Relaxed structures: WAg

The crystal structure of WAg was changed from Cmmm to CsCl type or CuPt type. The composition was held, and the atoms and the lattice relaxed within each structure's symmetry.

WAg (R-3m), relaxed in PBEsol (VASP):
{"group": "R-3m", "cell": {"a": 2.756, "c": 14.593}, "sites": [["Ag", "3a", 0, 0, 0], ["W", "3b", 0, 0, 0.5]]}
